Relaxed structures: Na3BiO4

In Na3BiO4, one Na atom in 12 (site 3 of 3) was replaced by Li, Ag or Hg. All runs used one cell of 32 atoms, in which the atoms and the lattice relaxed.

Li substituting for Na (site 3 of 3) in Na3BiO4 (P2/c), 1 in 12, relaxed in r2SCAN (VASP):
32
Lattice="3.8428 0 5.2459 0 6.6483 0 -7.7482 0 5.3481" pbc="T T T"
Bi -0.488 0.899 1.324
Na -0.488 4.094 1.324
O 0.49 2.249 2.546
O -2.191 0.679 2.656
O 0.282 5.991 2.671
O -2.378 4.332 2.801
Li 1.433 0.995 3.947
Na 1.433 4.021 3.947
Na -4.362 0.859 3.998
Na -1.459 2.528 3.981
Na -4.362 4.013 3.998
Bi -1.441 5.736 3.981
O -0.517 4.323 5.147
O -6.347 4.332 5.196
O 2.585 5.991 5.223
O -6.534 0.679 5.341
O -0.72 0.684 5.295
O 2.376 2.249 5.348
O -3.167 5.967 5.298
O -3.384 2.319 5.455
Bi -2.441 0.916 6.621
Na 0.455 2.634 6.584
Na -2.441 4.115 6.621
Na 0.481 5.79 6.579
Na -5.336 2.634 6.658
Na -5.363 5.79 6.664
O -1.497 2.319 7.788
O -4.161 0.684 7.948
O -1.715 5.967 7.945
O -4.365 4.323 8.096
Na -3.422 2.528 9.262
Bi -3.44 5.736 9.261

Li substituting for Na (site 3 of 3) in Na3BiO4 (P2/c), 1 in 12, relaxed in PBEsol (VASP):
32
Lattice="3.8717 0 5.2607 0 6.6882 0 -7.8064 0 5.3631" pbc="T T T"
Bi -0.492 0.896 1.328
Na -0.492 4.114 1.328
O 0.499 2.249 2.547
O -2.199 0.682 2.66
O 0.28 6.032 2.686
O -2.397 4.369 2.817
Na -4.395 0.86 4.01
Li 1.444 0.992 3.958
Na -1.466 2.547 3.993
Na -4.395 4.054 4.01
Na 1.444 4.062 3.958
Bi -1.451 5.78 3.992
O -6.394 4.369 5.202
O -0.516 4.36 5.154
O 2.608 6.032 5.231
O -0.732 0.688 5.314
O -3.182 6.004 5.308
O -6.591 0.682 5.359
O 2.389 2.249 5.37
O -3.413 2.321 5.479
Bi -2.459 0.912 6.64
Na 0.455 2.63 6.599
Na -2.459 4.135 6.64
Na 0.486 5.831 6.598
Na -5.373 2.63 6.681
Na -5.404 5.831 6.682
O -1.506 2.321 7.801
O -4.187 0.688 7.965
O -1.737 6.004 7.972
O -4.402 4.36 8.126
Na -3.452 2.547 9.287
Bi -3.468 5.78 9.287

Ag substituting for Na (site 3 of 3) in Na3BiO4 (P2/c), 1 in 12, spin-polarized, relaxed in r2SCAN (VASP):
32
Lattice="3.951 0 5.3519 0 6.6571 0 -7.8107 0 5.3415" pbc="T T T"
Bi -0.482 0.886 1.337
Na -0.482 4.118 1.337
O 0.461 2.325 2.483
O -2.191 0.668 2.676
O 0.256 5.96 2.663
O -2.41 4.336 2.825
Na -4.388 0.863 4.007
Ag 1.493 0.959 4.013
Na -1.458 2.53 4.008
Na -4.388 4.006 4.007
Na 1.493 4.07 4.013
Bi -1.469 5.729 4.016
O -6.366 4.336 5.19
O -0.489 4.339 5.177
O -6.585 0.668 5.338
O -0.726 0.671 5.347
O -3.171 5.965 5.343
O 2.73 5.96 5.362
O -3.382 2.316 5.51
O 2.525 2.325 5.542
Bi -2.412 0.92 6.683
Na -5.343 2.649 6.697
Na 0.519 2.649 6.669
Na -2.412 4.117 6.683
Na -5.348 5.8 6.69
Na 0.523 5.8 6.676
O -1.442 2.316 7.856
O -4.098 0.671 8.019
O -1.653 5.965 8.024
O -4.336 4.339 8.19
Na -3.367 2.53 9.359
Bi -3.355 5.729 9.351

Ag substituting for Na (site 3 of 3) in Na3BiO4 (P2/c), 1 in 12, spin-polarized, relaxed in PBEsol (VASP):
32
Lattice="3.9585 0 5.353 0 6.6968 0 -7.8567 0 5.3655" pbc="T T T"
Bi -0.487 0.878 1.34
Na -0.487 4.136 1.34
O 0.474 2.313 2.498
O -2.197 0.67 2.68
O 0.266 6.009 2.685
O -2.418 4.371 2.837
Na -4.416 0.866 4.023
Ag 1.492 0.972 4.016
Na -1.465 2.549 4.022
Na -4.416 4.048 4.023
Na 1.492 4.125 4.016
Bi -1.477 5.773 4.03
O -6.413 4.371 5.208
O -0.494 4.372 5.184
O 2.718 6.009 5.348
O -6.635 0.67 5.365
O -0.735 0.677 5.361
O -3.188 6.001 5.351
O -3.412 2.321 5.531
O 2.51 2.313 5.535
Bi -2.436 0.918 6.699
Na -5.379 2.642 6.718
Na 0.506 2.642 6.68
Na -2.436 4.136 6.699
Na -5.388 5.837 6.714
Na 0.515 5.837 6.684
O -1.46 2.321 7.868
O -4.137 0.677 8.037
O -1.685 6.001 8.047
O -4.378 4.372 8.214
Na -3.408 2.549 9.376
Bi -3.396 5.773 9.368

Hg substituting for Na (site 3 of 3) in Na3BiO4 (P2/c), 1 in 12, relaxed in r2SCAN (VASP):
32
Lattice="3.9287 0 5.3879 0 6.6919 0 -7.8197 0 5.417" pbc="T T T"
Bi -0.486 0.898 1.351
Na -0.486 4.16 1.351
O 0.505 2.375 2.55
O -2.202 0.64 2.752
O 0.286 5.982 2.781
O -2.414 4.339 2.86
Hg 1.478 0.971 4.045
Na 1.478 4.158 4.045
Na -4.396 0.863 4.059
Na -1.488 2.535 4.064
Na -4.396 4.005 4.059
Bi -1.497 5.738 4.08
O -6.379 4.339 5.259
O -0.525 4.35 5.255
O 2.67 5.982 5.308
O -6.591 0.64 5.366
O -0.73 0.671 5.415
O -3.189 6.002 5.422
O 2.451 2.375 5.54
O -3.389 2.322 5.57
Na 0.471 2.705 6.747
Na -5.332 5.819 6.729
Bi -2.432 0.925 6.753
Na -5.335 2.705 6.759
Na -2.432 4.133 6.753
Na 0.468 5.819 6.778
O -1.474 2.322 7.936
O -4.133 0.671 8.091
O -1.675 6.002 8.084
O -4.339 4.35 8.251
Na -3.375 2.535 9.442
Bi -3.367 5.738 9.426

Hg substituting for Na (site 3 of 3) in Na3BiO4 (P2/c), 1 in 12, relaxed in PBEsol (VASP):
32
Lattice="3.9474 0 5.3936 0 6.7334 0 -7.8616 0 5.4261" pbc="T T T"
Bi -0.489 0.884 1.352
Na -0.489 4.177 1.352
O 0.506 2.355 2.542
O -2.195 0.649 2.731
O 0.29 6.041 2.771
O -2.42 4.378 2.867
Hg 1.484 0.972 4.049
Na 1.484 4.199 4.049
Na -4.42 0.87 4.066
Na -1.493 2.557 4.072
Na -4.42 4.049 4.066
Bi -1.499 5.784 4.087
O -6.42 4.378 5.264
O -0.516 4.384 5.251
O 2.679 6.041 5.327
O -6.645 0.649 5.4
O -0.733 0.674 5.416
O -3.2 6.044 5.421
O -3.413 2.33 5.582
O 2.463 2.355 5.556
Na -5.364 5.855 6.741
Bi -2.446 0.928 6.762
Na -5.371 2.696 6.763
Na 0.479 2.696 6.761
Na -2.446 4.157 6.762
Na 0.471 5.855 6.784
O -1.48 2.33 7.943
O -4.16 0.674 8.109
O -1.693 6.044 8.104
O -4.377 4.384 8.274
Bi -3.394 5.784 9.437
Na -3.4 2.557 9.453
